Relaxed structures: ZrTa3C4

Biaxial strain was applied to ZrTa3C4 in the (001) plane. Positive strain is tensile. Indices refer to the conventional cell of the ordered crystal (C2/m). On the cubic axes of the simpler crystal in which Zr and Ta aren't told apart, (001) is of the type {210}. The atoms and the rest of the lattice relaxed, so that the only stress is the imposed one.

ZrTa3C4 (C2/m), relaxed in PBEsol (VASP):
{"group": "C2/m", "cell": {"a": 10.036, "b": 4.497, "c": 8.997, "beta": 116.63}, "sites": [["C", "2b", 0, 0.5, 0], ["C", "2d", 0, 0.5, 0.5], ["C", "4i", 0.0059, 0, 0.2538], ["C", "4i", 0.2492, 0.5, 0.8698], ["C", "4i", 0.2492, 0, 0.6209], ["Ta", "2a", 0, 0, 0], ["Ta", "2c", 0, 0, 0.5], ["Ta", "4i", 0.0012, 0.5, 0.2514], ["Ta", "4i", 0.2481, 0.5, 0.6234], ["Zr", "4i", 0.2481, 0, 0.8732]]}

ZrTa3C4 (C2/m), -0.5% biaxial strain in the (001) plane, relaxed in r2SCAN (VASP):
{"group": "C2/m", "cell": {"a": 10.046, "b": 4.503, "c": 9.057, "beta": 116.4}, "sites": [["C", "2b", 0, 0.5, 0], ["C", "2d", 0, 0.5, 0.5], ["C", "4i", 0.0061, 0, 0.2541], ["C", "4i", 0.2492, 0.5, 0.8695], ["C", "4i", 0.2493, 0, 0.6207], ["Ta", "2a", 0, 0, 0], ["Ta", "2c", 0, 0, 0.5], ["Ta", "4i", 0.0011, 0.5, 0.2519], ["Ta", "4i", 0.2482, 0.5, 0.6232], ["Zr", "4i", 0.2482, 0, 0.8731]]}

ZrTa3C4 (C2/m), -0.5% biaxial strain in the (001) plane, relaxed in PBEsol (VASP):
{"group": "C2/m", "cell": {"a": 9.985, "b": 4.474, "c": 8.999, "beta": 116.38}, "sites": [["C", "2b", 0, 0.5, 0], ["C", "2d", 0, 0.5, 0.5], ["C", "4i", 0.0058, 0, 0.2538], ["C", "4i", 0.2491, 0.5, 0.8697], ["C", "4i", 0.2492, 0, 0.6209], ["Ta", "2a", 0, 0, 0], ["Ta", "2c", 0, 0, 0.5], ["Ta", "4i", 0.0011, 0.5, 0.2514], ["Ta", "4i", 0.248, 0.5, 0.6233], ["Zr", "4i", 0.2481, 0, 0.8732]]}

ZrTa3C4 (C2/m), +0.5% biaxial strain in the (001) plane, relaxed in r2SCAN (VASP):
{"group": "C2/m", "cell": {"a": 10.147, "b": 4.548, "c": 9.05, "beta": 116.87}, "sites": [["C", "2b", 0, 0.5, 0], ["C", "2d", 0, 0.5, 0.5], ["C", "4i", 0.0062, 0, 0.2539], ["C", "4i", 0.2493, 0, 0.6206], ["C", "4i", 0.2493, 0.5, 0.8696], ["Ta", "2a", 0, 0, 0], ["Ta", "2c", 0, 0, 0.5], ["Ta", "4i", 0.0013, 0.5, 0.2522], ["Ta", "4i", 0.2485, 0.5, 0.6235], ["Zr", "4i", 0.2482, 0, 0.8731]]}

ZrTa3C4 (C2/m), +0.5% biaxial strain in the (001) plane, relaxed in PBEsol (VASP):
{"group": "C2/m", "cell": {"a": 10.086, "b": 4.519, "c": 8.994, "beta": 116.88}, "sites": [["C", "2b", 0, 0.5, 0], ["C", "2d", 0, 0.5, 0.5], ["C", "4i", 0.006, 0, 0.2537], ["C", "4i", 0.2492, 0.5, 0.8698], ["C", "4i", 0.2493, 0, 0.6209], ["Ta", "2a", 0, 0, 0], ["Ta", "2c", 0, 0, 0.5], ["Ta", "4i", 0.0012, 0.5, 0.2515], ["Ta", "4i", 0.2482, 0.5, 0.6235], ["Zr", "4i", 0.2481, 0, 0.8732]]}

ZrTa3C4 (C2/m), +1% biaxial strain in the (001) plane, relaxed in r2SCAN (VASP):
{"group": "C2/m", "cell": {"a": 10.198, "b": 4.571, "c": 9.046, "beta": 117.1}, "sites": [["C", "2b", 0, 0.5, 0], ["C", "2d", 0, 0.5, 0.5], ["C", "4i", 0.0063, 0, 0.2539], ["C", "4i", 0.2493, 0, 0.6206], ["C", "4i", 0.2494, 0.5, 0.8696], ["Ta", "2a", 0, 0, 0], ["Ta", "2c", 0, 0, 0.5], ["Ta", "4i", 0.0014, 0.5, 0.2524], ["Ta", "4i", 0.2487, 0.5, 0.6237], ["Zr", "4i", 0.2482, 0, 0.8732]]}

ZrTa3C4 (C2/m), +1% biaxial strain in the (001) plane, relaxed in PBEsol (VASP):
{"group": "C2/m", "cell": {"a": 10.136, "b": 4.542, "c": 8.991, "beta": 117.13}, "sites": [["C", "2b", 0, 0.5, 0], ["C", "2d", 0, 0.5, 0.5], ["C", "4i", 0.006, 0, 0.2537], ["C", "4i", 0.2493, 0, 0.6208], ["C", "4i", 0.2493, 0.5, 0.8699], ["Ta", "2a", 0, 0, 0], ["Ta", "2c", 0, 0, 0.5], ["Ta", "4i", 0.0013, 0.5, 0.2516], ["Ta", "4i", 0.2483, 0.5, 0.6236], ["Zr", "4i", 0.2481, 0, 0.8732]]}

ZrTa3C4 (C2/m), +1% biaxial strain in the (001) plane, other dimensions held, relaxed in r2SCAN (VASP):
{"group": "C2/m", "cell": {"a": 10.198, "b": 4.571, "c": 9.072, "beta": 116.87}, "sites": [["C", "2b", 0, 0.5, 0], ["C", "2d", 0, 0.5, 0.5], ["C", "4i", 0.0063, 0, 0.254], ["C", "4i", 0.2493, 0, 0.6205], ["C", "4i", 0.2494, 0.5, 0.8695], ["Ta", "2a", 0, 0, 0], ["Ta", "2c", 0, 0, 0.5], ["Ta", "4i", 0.0013, 0.5, 0.2525], ["Ta", "4i", 0.2488, 0.5, 0.6237], ["Zr", "4i", 0.2482, 0, 0.8731]]}

ZrTa3C4 (C2/m), +1% biaxial strain in the (001) plane, other dimensions held, relaxed in PBEsol (VASP):
{"group": "C2/m", "cell": {"a": 10.136, "b": 4.542, "c": 9.015, "beta": 116.86}, "sites": [["C", "2b", 0, 0.5, 0], ["C", "2d", 0, 0.5, 0.5], ["C", "4i", 0.006, 0, 0.2538], ["C", "4i", 0.2492, 0.5, 0.8697], ["C", "4i", 0.2493, 0, 0.6208], ["Ta", "2a", 0, 0, 0], ["Ta", "2c", 0, 0, 0.5], ["Ta", "4i", 0.0013, 0.5, 0.2517], ["Ta", "4i", 0.2483, 0.5, 0.6236], ["Zr", "4i", 0.2481, 0, 0.8732]]}
